Relaxed structures: AgCu2Ga

In AgCu2Ga, every Ga atom was replaced by In or Sn. Each began in the structure of AgCu2Ga, and the atoms and the lattice relaxed within its symmetry.

AgCu2Sn (F-43m), held on the lattice of AgCu2Ga, relaxed in PBEsol (VASP):
{"group": "F-43m", "cell": {"a": 6.01}, "sites": [["Ag", "4d", 0.25, 0.25, 0.75], ["Cu", "4b", 0, 0, 0.5], ["Cu", "4c", 0.25, 0.25, 0.25], ["Sn", "4a", 0, 0, 0]]}
